Relaxed structures: FePO3

Biaxial strain was applied to FePO3 in the (0001) plane. Positive strain is tensile. Indices refer to the conventional cell of the ordered crystal (R3m). The atoms and the rest of the lattice relaxed, so that the only stress is the imposed one.

FePO3 (R3m), -0.5% biaxial strain in the (0001) plane, spin-polarized, relaxed in PBEsol (VASP):
{"group": "R3m", "cell": {"a": 5.407, "c": 7.394}, "sites": [["Fe", "3a", 0, 0, 0.4383], ["O", "9b", 0.0363, 0.5182, 0.876], ["P", "3a", 0, 0, 0.0877]]}

FePO3 (R3m), -1% biaxial strain in the (0001) plane, spin-polarized, relaxed in PBEsol (VASP):
{"group": "R3m", "cell": {"a": 5.38, "c": 7.435}, "sites": [["Fe", "3a", 0, 0, 0.4368], ["O", "9b", 0.0354, 0.5177, 0.8763], ["P", "3a", 0, 0, 0.0883]]}

FePO3 (R3m), -1.5% biaxial strain in the (0001) plane, spin-polarized, relaxed in PBEsol (VASP):
{"group": "R3m", "cell": {"a": 5.352, "c": 7.478}, "sites": [["Fe", "3a", 0, 0, 0.4352], ["O", "9b", 0.0346, 0.5173, 0.8766], ["P", "3a", 0, 0, 0.089]]}

FePO3 (R3m), -1.5% biaxial strain in the (0001) plane, other dimensions held, spin-polarized, relaxed in PBEsol (VASP):
{"group": "R3m", "cell": {"a": 5.352, "c": 7.357}, "sites": [["Fe", "3a", 0, 0, 0.4364], ["O", "9b", 0.0353, 0.5177, 0.877], ["P", "3a", 0, 0, 0.0865]]}
